Relaxed structures: Mn3Cd3O8

A uniaxial stress strained Mn3Cd3O8 along [010]. Positive strain is tensile. Indices refer to the conventional cell of the ordered crystal (C2/m). The atoms and the rest of the lattice relaxed, so that the only stress is the imposed one.

Mn3Cd3O8 (C2/m), -0.75% uniaxial strain along [010], spin-polarized, relaxed in PBEsol (VASP):
{"group": "C2/m", "cell": {"a": 10.853, "b": 5.804, "c": 6.292, "beta": 122.7}, "sites": [["Cd", "2a", 0, 0, 0], ["Cd", "4i", 0.1215, 0.5, 0.8697], ["Mn", "2c", 0, 0, 0.5], ["Mn", "4f", 0.25, 0.25, 0.5], ["O", "4i", 0.2428, 0.5, 0.2853], ["O", "4i", 0.2448, 0, 0.2922], ["O", "8j", 0.0404, 0.2276, 0.3271]]}

Mn3Cd3O8 (C2/m), +0.75% uniaxial strain along [010], spin-polarized, relaxed in PBEsol (VASP):
{"group": "C2/m", "cell": {"a": 10.8, "b": 5.892, "c": 6.291, "beta": 122.92}, "sites": [["Cd", "2a", 0, 0, 0], ["Cd", "4i", 0.1202, 0.5, 0.8681], ["Mn", "2c", 0, 0, 0.5], ["Mn", "4f", 0.25, 0.25, 0.5], ["O", "4i", 0.242, 0.5, 0.2845], ["O", "4i", 0.2463, 0, 0.2957], ["O", "8j", 0.039, 0.2254, 0.3255]]}

Mn3Cd3O8 (C2/m), +1.5% uniaxial strain along [010], spin-polarized, relaxed in PBEsol (VASP):
{"group": "C2/m", "cell": {"a": 10.772, "b": 5.936, "c": 6.291, "beta": 123.02}, "sites": [["Cd", "2a", 0, 0, 0], ["Cd", "4i", 0.1196, 0.5, 0.8672], ["Mn", "2c", 0, 0, 0.5], ["Mn", "4f", 0.25, 0.25, 0.5], ["O", "4i", 0.2418, 0.5, 0.2834], ["O", "4i", 0.2471, 0, 0.2975], ["O", "8j", 0.0382, 0.2243, 0.3246]]}

Mn3Cd3O8 (C2/m), +1.5% uniaxial strain along [010], other dimensions held, spin-polarized, relaxed in PBEsol (VASP):
{"group": "C2/m", "cell": {"a": 10.827, "b": 5.936, "c": 6.292, "beta": 122.81}, "sites": [["Cd", "2a", 0, 0, 0], ["Cd", "4i", 0.1188, 0.5, 0.8658], ["Mn", "2c", 0, 0, 0.5], ["Mn", "4f", 0.25, 0.25, 0.5], ["O", "4i", 0.2417, 0.5, 0.2832], ["O", "4i", 0.2465, 0, 0.2964], ["O", "8j", 0.0391, 0.2246, 0.3257]]}
